Relaxed structures: WMoSe4

In a sheet of WMoSe4, every W atom was replaced by V, Nb, Sn or Re. Each began in the structure of WMoSe4, and the atoms and the in-plane lattice relaxed within its symmetry.

A sheet of VMoSe4, held on the lattice of WMoSe4, spin-polarized, relaxed in PBE (GPAW):
6
Lattice="0 3.3198 0 -5.751 0 0 0 0 16.3529" pbc="T T F"
Se -4.815 1.66 6.526
Se -1.887 0 6.552
Mo -3.842 0 8.176
V -0.965 1.66 8.176
Se -1.887 0 9.8
Se -4.815 1.66 9.827
